Crystal record: AgCu2Ge (Pm)

AgCu2Ge was built from AgCu2Sn (Pm; itself made from Cu3Sn by substitution) by replacing Sn by Ge.

Method
The geometry is from r2SCAN (VASP, 500 eV cutoff) under symmetry constraints. Values from PBE (VASP) and the machine-learned potential SevenNet-l3i5 follow a separate relaxation.

Computing times, on virtual CPUs of a shared server
Method | k-points | One run
r2SCAN (VASP) | 8×8×6 | 2.9 min on 12 CPUs
PBE (VASP) | 8×8×6 | 2.3 min on 4 CPUs
TPSS (VASP) | 8×8×6 | 7.1 min on 8 CPUs
SevenNet-l3i5 | n/a | under 1 s on 1 CPU
One run is the wall time to compute the 8-atom cell from scratch, at fixed geometry with those k-points, plus any analysis of its bands, orbitals and charges, which differs between methods.

The density of states is a broadened average over interpolated bands, and can be 20% or more from the value at the Fermi level itself.

Structure
The crystal is monoclinic, Pm (No. 6), with a = 4.673 Å, b = 4.254 Å, c = 5.725 Å, β = 91.6°. Its sites are Cu 1a (0.845, 0, 0.733), 1b (0.153, 1/2, 0.727), 1b (0.203, 1/2, 0.257), 1a (0.345, 0, 0.526); Ag 1b (0.670, 1/2, 0.988), 1a (0.846, 0, 0.269); Ge 1b (0.653, 1/2, 0.515), 1a (0.286, 0, 0.985).

Stability
At 0 K, SevenNet-l3i5 finds no imaginary vibration in a supercell of 64 atoms. In r2SCAN it is unstable against its elements.

Properties
Property | r2SCAN | PBE | SevenNet-l3i5
Formation energy (eV/atom) | 0.113 | 0.077 | 0.066
Volume per atom (Å³) | 14.22 | 14.74 | 14.69
Bulk modulus (GPa) | n/a | n/a | 99
Density of states at E_F (states/eV per atom) | 0.26 | 0.28 | n/a

It has no band gap in r2SCAN. Local-orbital PBE+D3(BJ) in the program CP2K has no result, as it failed a test of convergence.